Relaxed structures: CdAl2Se2Te2

Biaxial strain was applied to CdAl2Se2Te2 in the (001) plane. Positive strain is tensile. Indices refer to the conventional cell of the ordered crystal (C2). The atoms and the rest of the lattice relaxed, so that the only stress is the imposed one.

CdAl2Se2Te2 (C2), -3% biaxial strain in the (001) plane, relaxed in PBEsol (VASP):
{"group": "C2", "cell": {"a": 8.054, "b": 10.819, "c": 5.946, "beta": 131.94}, "sites": [["Al", "2a", 0, 0.4932, 0], ["Al", "2b", 0, 0.2625, 0.5], ["Cd", "2a", 0, 0.001, 0], ["Se", "4c", 0.2309, 0.3568, 0.9927], ["Te", "4c", 0.2092, 0.6399, 0.4701]]}

CdAl2Se2Te2 (C2), -1.5% biaxial strain in the (001) plane, relaxed in PBEsol (VASP):
{"group": "C2", "cell": {"a": 8.178, "b": 10.986, "c": 5.937, "beta": 132.65}, "sites": [["Al", "2a", 0, 0.4926, 0], ["Al", "2b", 0, 0.2608, 0.5], ["Cd", "2a", 0, 0.9982, 0], ["Se", "4c", 0.2303, 0.3592, 0.9935], ["Te", "4c", 0.212, 0.64, 0.4712]]}

CdAl2Se2Te2 (C2), +1.5% biaxial strain in the (001) plane, relaxed in PBEsol (VASP):
{"group": "C2", "cell": {"a": 8.427, "b": 11.32, "c": 5.937, "beta": 133.94}, "sites": [["Al", "2a", 0, 0.4914, 0], ["Al", "2b", 0, 0.2586, 0.5], ["Cd", "2a", 0, 0.9937, 0], ["Se", "4c", 0.2284, 0.3636, 0.9931], ["Te", "4c", 0.2188, 0.6395, 0.4731]]}

CdAl2Se2Te2 (C2), +3% biaxial strain in the (001) plane, relaxed in PBEsol (VASP):
{"group": "C2", "cell": {"a": 8.48, "b": 11.488, "c": 5.943, "beta": 134.0}, "sites": [["Al", "2a", 0, 0.5091, 0], ["Al", "2b", 0, 0.7421, 0.5], ["Cd", "2a", 0, 0.0081, 0], ["Se", "4c", 0.2269, 0.6343, 0.4618], ["Te", "4c", 0.2228, 0.361, 0.9715]]}

CdAl2Se2Te2 (C2), +3% biaxial strain in the (001) plane, other dimensions held, relaxed in PBEsol (VASP):
{"group": "C2", "cell": {"a": 8.552, "b": 11.488, "c": 6.019, "beta": 134.16}, "sites": [["Al", "2a", 0, 0.4907, 0], ["Al", "2b", 0, 0.2587, 0.5], ["Cd", "2a", 0, 0.9941, 0], ["Se", "4c", 0.2241, 0.3658, 0.985], ["Te", "4c", 0.2232, 0.6374, 0.4718]]}
